Relaxed structures: WSe2

Shear strain was applied to WSe2 between [11-20] and [1-100]. The strain is the decrease of the right angle between them, in hundredths of a radian. Only the atoms relaxed in the strained cells.

WSe2 (P-6m2), +1.8% shear strain between [11-20] and [1-100], relaxed in r2SCAN+rVV10 (VASP):
{"group": "Pm", "cell": {"a": 3.279, "b": 20.364, "c": 3.305, "beta": 119.22}, "sites": [["Se", "2c", 0.3334, 0.0819, 0.6632], ["Se", "2c", 0.9999, 0.2416, 0.0021], ["Se", "2c", 0.9999, 0.4054, 0.0021], ["W", "1a", 0, 0, 0.9984], ["W", "2c", 0.3333, 0.3235, 0.6668]]}

WSe2 (P-6m2), +1.8% shear strain between [11-20] and [1-100], relaxed in rev-vdW-DF2 (VASP):
{"group": "Pm", "cell": {"a": 3.276, "b": 20.262, "c": 3.302, "beta": 119.22}, "sites": [["Se", "2c", 0.3334, 0.0833, 0.6632], ["Se", "2c", 0.9999, 0.2399, 0.0021], ["Se", "2c", 0.9999, 0.4065, 0.0021], ["W", "1a", 0, 0, 0.9987], ["W", "2c", 0.3333, 0.3232, 0.6666]]}

WSe2 (P-6m2), +3.6% shear strain between [11-20] and [1-100], relaxed in r2SCAN+rVV10 (VASP):
{"group": "Pm", "cell": {"a": 3.253, "b": 20.364, "c": 3.305, "beta": 118.44}, "sites": [["Se", "2c", 0.3336, 0.0819, 0.6596], ["Se", "2c", 0.9998, 0.2416, 0.0042], ["Se", "2c", 0.9998, 0.4054, 0.0042], ["W", "1a", 0, 0, 0.9967], ["W", "2c", 0.3334, 0.3235, 0.667]]}

WSe2 (P-6m2), +3.6% shear strain between [11-20] and [1-100], relaxed in rev-vdW-DF2 (VASP):
{"group": "Pm", "cell": {"a": 3.25, "b": 20.262, "c": 3.302, "beta": 118.44}, "sites": [["Se", "2c", 0.3335, 0.0833, 0.6596], ["Se", "2c", 0.9999, 0.2399, 0.0042], ["Se", "2c", 0.9999, 0.4065, 0.0042], ["W", "1a", 0.9999, 0, 0.9971], ["W", "2c", 0.3335, 0.3232, 0.6667]]}

WSe2 (P-6m2), +5.4% shear strain between [11-20] and [1-100], relaxed in r2SCAN+rVV10 (VASP):
{"group": "Pm", "cell": {"a": 3.227, "b": 20.364, "c": 3.306, "beta": 117.66}, "sites": [["Se", "2c", 0.3349, 0.0819, 0.6566], ["Se", "2c", 0.9991, 0.4054, 0.0059], ["Se", "2c", 0.9991, 0.2416, 0.006], ["W", "1a", 0.001, 0, 0.9956], ["W", "2c", 0.333, 0.3235, 0.667]]}

WSe2 (P-6m2), +5.4% shear strain between [11-20] and [1-100], relaxed in rev-vdW-DF2 (VASP):
{"group": "Pm", "cell": {"a": 3.225, "b": 20.262, "c": 3.303, "beta": 117.66}, "sites": [["Se", "2c", 0.334, 0.0833, 0.6561], ["Se", "2c", 0.9996, 0.24, 0.0063], ["Se", "2c", 0.9996, 0.4065, 0.0063], ["W", "1a", 0.0001, 0, 0.9956], ["W", "2c", 0.3335, 0.3233, 0.6668]]}
